Relaxed structures: Ta3RhPt2

In Ta3RhPt2, every Ta atom was replaced by Ti or Mo. Each began in the structure of Ta3RhPt2, and the atoms and the lattice relaxed within its symmetry.

Ta3RhPt2 (P4/mmm), relaxed in TM (VASP):
{"group": "P4/mmm", "cell": {"a": 2.809, "c": 12.041}, "sites": [["Pt", "2h", 0.5, 0.5, 0.1683], ["Rh", "1d", 0.5, 0.5, 0.5], ["Ta", "1a", 0, 0, 0], ["Ta", "2g", 0, 0, 0.3393]]}

Ta3RhPt2 (P4/mmm), relaxed in WC (SIESTA):
{"group": "P4/mmm", "cell": {"a": 2.81, "c": 12.027}, "sites": [["Pt", "2h", 0.5, 0.5, 0.1684], ["Rh", "1d", 0.5, 0.5, 0.5], ["Ta", "1a", 0, 0, 0], ["Ta", "2g", 0, 0, 0.3397]]}

Ti3RhPt2 (P4/mmm), relaxed in TM (VASP):
{"group": "P4/mmm", "cell": {"a": 2.833, "c": 11.205}, "sites": [["Pt", "2h", 0.5, 0.5, 0.1707], ["Rh", "1d", 0.5, 0.5, 0.5], ["Ti", "1a", 0, 0, 0], ["Ti", "2g", 0, 0, 0.3413]]}

Ti3RhPt2 (P4/mmm), relaxed in WC (SIESTA):
{"group": "P4/mmm", "cell": {"a": 2.834, "c": 11.134}, "sites": [["Pt", "2h", 0.5, 0.5, 0.1707], ["Rh", "1d", 0.5, 0.5, 0.5], ["Ti", "1a", 0, 0, 0], ["Ti", "2g", 0, 0, 0.3417]]}

Mo3RhPt2 (P4/mmm), relaxed in r2SCAN (our DFT code):
{"group": "P4/mmm", "cell": {"a": 2.71, "c": 12.192}, "sites": [["Mo", "1a", 0, 0, 0], ["Mo", "2g", 0, 0, 0.34], ["Pt", "2h", 0.5, 0.5, 0.1694], ["Rh", "1d", 0.5, 0.5, 0.5]]}

Mo3RhPt2 (P4/mmm), relaxed in TM (VASP):
{"group": "P4/mmm", "cell": {"a": 2.707, "c": 12.145}, "sites": [["Mo", "1a", 0, 0, 0], ["Mo", "2g", 0, 0, 0.3392], ["Pt", "2h", 0.5, 0.5, 0.1691], ["Rh", "1d", 0.5, 0.5, 0.5]]}

Mo3RhPt2 (P4/mmm), relaxed in WC (SIESTA):
{"group": "P4/mmm", "cell": {"a": 2.708, "c": 12.125}, "sites": [["Mo", "1a", 0, 0, 0], ["Mo", "2g", 0, 0, 0.3396], ["Pt", "2h", 0.5, 0.5, 0.1693], ["Rh", "1d", 0.5, 0.5, 0.5]]}

Mo3RhPt2 (P4/mmm), held on the lattice of Ta3RhPt2, relaxed in PBEsol (our DFT code):
{"group": "P4/mmm", "cell": {"a": 2.803, "c": 12.003}, "sites": [["Mo", "1a", 0, 0, 0], ["Mo", "2g", 0, 0, 0.3396], ["Pt", "2h", 0.5, 0.5, 0.1695], ["Rh", "1d", 0.5, 0.5, 0.5]]}

Mo3RhPt2 (P4/mmm), held on the lattice of Ta3RhPt2, relaxed in r2SCAN (our DFT code):
{"group": "P4/mmm", "cell": {"a": 2.816, "c": 12.075}, "sites": [["Mo", "1a", 0, 0, 0], ["Mo", "2g", 0, 0, 0.3398], ["Pt", "2h", 0.5, 0.5, 0.1698], ["Rh", "1d", 0.5, 0.5, 0.5]]}

Mo3RhPt2 (P4/mmm), held on the lattice of Ta3RhPt2, relaxed in TM (VASP):
{"group": "P4/mmm", "cell": {"a": 2.809, "c": 12.04}, "sites": [["Mo", "1a", 0, 0, 0], ["Mo", "2g", 0, 0, 0.3391], ["Pt", "2h", 0.5, 0.5, 0.1694], ["Rh", "1d", 0.5, 0.5, 0.5]]}

Mo3RhPt2 (P4/mmm), held on the lattice of Ta3RhPt2, relaxed in WC (SIESTA):
{"group": "P4/mmm", "cell": {"a": 2.81, "c": 12.027}, "sites": [["Mo", "1a", 0, 0, 0], ["Mo", "2g", 0, 0, 0.3393], ["Pt", "2h", 0.5, 0.5, 0.1693], ["Rh", "1d", 0.5, 0.5, 0.5]]}
